Relaxed structures: Ta5In

In Ta5In, one Ta atom in 20 (site 1 of 3) was replaced by V, Zr or Mo. All runs used one cell of 24 atoms, in which the atoms and the lattice relaxed.

Ta5In (C2/m), relaxed in r2SCAN:
{"group": "C2/m", "cell": {"a": 4.699, "b": 13.764, "c": 3.426, "beta": 90.01}, "sites": [["In", "2d", 0, 0.5, 0.5], ["Ta", "2a", 0, 0, 0], ["Ta", "4g", 0, 0.3235, 0], ["Ta", "4h", 0, 0.1627, 0.5]]}

Ta5In (C2/m), relaxed in PBEsol:
{"group": "C2/m", "cell": {"a": 4.622, "b": 13.665, "c": 3.43, "beta": 90.04}, "sites": [["In", "2d", 0, 0.5, 0.5], ["Ta", "2a", 0, 0, 0], ["Ta", "4g", 0, 0.3243, 0], ["Ta", "4h", 0, 0.1625, 0.5]]}

Ta5In (C2/m), relaxed in HSE06:
{"group": "C2/m", "cell": {"a": 4.732, "b": 13.786, "c": 3.407, "beta": 90.01}, "sites": [["In", "2d", 0, 0.5, 0.5], ["Ta", "2a", 0, 0, 0], ["Ta", "4g", 0, 0.3224, 0], ["Ta", "4h", 0, 0.1628, 0.5]]}

V substituting for Ta (site 1 of 3) in Ta5In (C2/m), 1 in 20, relaxed in r2SCAN:
{"group": "C2/m", "cell": {"a": 8.279, "b": 13.731, "c": 8.278, "beta": 111.27}, "sites": [["In", "4i", 0.1231, 0, 0.3664], ["In", "4i", 0.1325, 0.5, 0.8777], ["Ta", "2d", 0, 0.5, 0.5], ["Ta", "4g", 0, 0.3243, 0], ["Ta", "4h", 0, 0.1746, 0.5], ["Ta", "4i", 0.2483, 0.5, 0.2529], ["Ta", "8j", 0.1231, 0.1603, 0.8774], ["Ta", "8j", 0.1244, 0.337, 0.375], ["Ta", "8j", 0.2494, 0.3225, 0.7502], ["V", "2a", 0, 0, 0]]}

V substituting for Ta (site 1 of 3) in Ta5In (C2/m), 1 in 20, relaxed in PBEsol:
{"group": "C2/m", "cell": {"a": 8.234, "b": 13.638, "c": 8.239, "beta": 112.05}, "sites": [["In", "4i", 0.1232, 0, 0.3662], ["In", "4i", 0.1328, 0.5, 0.8776], ["Ta", "2d", 0, 0.5, 0.5], ["Ta", "4g", 0, 0.3251, 0], ["Ta", "4h", 0, 0.1738, 0.5], ["Ta", "4i", 0.2484, 0.5, 0.2528], ["Ta", "8j", 0.1231, 0.1603, 0.8773], ["Ta", "8j", 0.1243, 0.3372, 0.3751], ["Ta", "8j", 0.2493, 0.323, 0.7502], ["V", "2a", 0, 0, 0]]}

V substituting for Ta (site 1 of 3) in Ta5In (C2/m), 1 in 20, relaxed in HSE06:
{"group": "C2/m", "cell": {"a": 8.263, "b": 13.753, "c": 8.263, "beta": 110.4}, "sites": [["In", "4i", 0.1225, 0, 0.3672], ["In", "4i", 0.1323, 0.5, 0.8776], ["Ta", "2d", 0, 0.5, 0.5], ["Ta", "4g", 0, 0.3231, 0], ["Ta", "4h", 0, 0.1763, 0.5], ["Ta", "4i", 0.2477, 0.5, 0.2524], ["Ta", "8j", 0.1228, 0.1601, 0.8781], ["Ta", "8j", 0.1242, 0.3367, 0.3746], ["Ta", "8j", 0.2495, 0.3218, 0.7495], ["V", "2a", 0, 0, 0]]}

Zr substituting for Ta (site 1 of 3) in Ta5In (C2/m), 1 in 20, relaxed in r2SCAN:
{"group": "C2/m", "cell": {"a": 8.314, "b": 13.833, "c": 8.317, "beta": 110.43}, "sites": [["In", "4i", 0.1199, 0.5, 0.8737], ["In", "4i", 0.1274, 0, 0.379], ["Ta", "2d", 0, 0.5, 0.5], ["Ta", "4g", 0, 0.3226, 0], ["Ta", "4h", 0, 0.1767, 0.5], ["Ta", "4i", 0.2474, 0, 0.7501], ["Ta", "8j", 0.1257, 0.3373, 0.3755], ["Ta", "8j", 0.1266, 0.1657, 0.8721], ["Ta", "8j", 0.2489, 0.3224, 0.7493], ["Zr", "2a", 0, 0, 0]]}

Zr substituting for Ta (site 1 of 3) in Ta5In (C2/m), 1 in 20, relaxed in PBEsol:
{"group": "C2/m", "cell": {"a": 8.282, "b": 13.718, "c": 8.287, "beta": 111.74}, "sites": [["In", "4i", 0.1209, 0.5, 0.874], ["In", "4i", 0.1265, 0, 0.3785], ["Ta", "2d", 0, 0.5, 0.5], ["Ta", "4g", 0, 0.3238, 0], ["Ta", "4h", 0, 0.1758, 0.5], ["Ta", "4i", 0.2486, 0, 0.7499], ["Ta", "8j", 0.1256, 0.3375, 0.3754], ["Ta", "8j", 0.1266, 0.1649, 0.8724], ["Ta", "8j", 0.2493, 0.3235, 0.7495], ["Zr", "2a", 0, 0, 0]]}

Zr substituting for Ta (site 1 of 3) in Ta5In (C2/m), 1 in 20, relaxed in HSE06:
{"group": "C2/m", "cell": {"a": 8.309, "b": 13.848, "c": 8.312, "beta": 110.03}, "sites": [["In", "4i", 0.1195, 0.5, 0.8736], ["In", "4i", 0.128, 0, 0.3788], ["Ta", "2d", 0, 0.5, 0.5], ["Ta", "4g", 0, 0.3215, 0], ["Ta", "4h", 0, 0.1772, 0.5], ["Ta", "4i", 0.2465, 0, 0.75], ["Ta", "8j", 0.1258, 0.3373, 0.3757], ["Ta", "8j", 0.1264, 0.1659, 0.8721], ["Ta", "8j", 0.2487, 0.3214, 0.7494], ["Zr", "2a", 0, 0, 0]]}

Mo substituting for Ta (site 1 of 3) in Ta5In (C2/m), 1 in 20, relaxed in r2SCAN:
{"group": "C2/m", "cell": {"a": 8.303, "b": 13.738, "c": 8.302, "beta": 111.63}, "sites": [["In", "4i", 0.1232, 0, 0.3705], ["In", "4i", 0.1299, 0.5, 0.8762], ["Mo", "2a", 0, 0, 0], ["Ta", "2d", 0, 0.5, 0.5], ["Ta", "4g", 0, 0.3242, 0], ["Ta", "4h", 0, 0.1756, 0.5], ["Ta", "4i", 0.248, 0.5, 0.251], ["Ta", "8j", 0.1238, 0.1606, 0.8776], ["Ta", "8j", 0.1241, 0.3372, 0.3744], ["Ta", "8j", 0.2494, 0.3236, 0.7484]]}

Mo substituting for Ta (site 1 of 3) in Ta5In (C2/m), 1 in 20, relaxed in PBEsol:
{"group": "C2/m", "cell": {"a": 8.246, "b": 13.656, "c": 8.252, "beta": 112.06}, "sites": [["In", "4i", 0.1235, 0, 0.3704], ["In", "4i", 0.1297, 0.5, 0.8761], ["Mo", "2a", 0, 0, 0], ["Ta", "2d", 0, 0.5, 0.5], ["Ta", "4g", 0, 0.3245, 0], ["Ta", "4h", 0, 0.1751, 0.5], ["Ta", "4i", 0.2485, 0.5, 0.2508], ["Ta", "8j", 0.1238, 0.1607, 0.8774], ["Ta", "8j", 0.1241, 0.3373, 0.3745], ["Ta", "8j", 0.2493, 0.3239, 0.7485]]}

Mo substituting for Ta (site 1 of 3) in Ta5In (C2/m), 1 in 20, relaxed in HSE06:
{"group": "C2/m", "cell": {"a": 8.294, "b": 13.752, "c": 8.291, "beta": 111.13}, "sites": [["In", "4i", 0.1226, 0, 0.3699], ["In", "4i", 0.1307, 0.5, 0.8765], ["Mo", "2a", 0, 0, 0], ["Ta", "2d", 0, 0.5, 0.5], ["Ta", "4g", 0, 0.3233, 0], ["Ta", "4h", 0, 0.1766, 0.5], ["Ta", "4i", 0.2473, 0.5, 0.2512], ["Ta", "8j", 0.1236, 0.1603, 0.8779], ["Ta", "8j", 0.124, 0.3371, 0.3743], ["Ta", "8j", 0.2496, 0.3228, 0.7483]]}
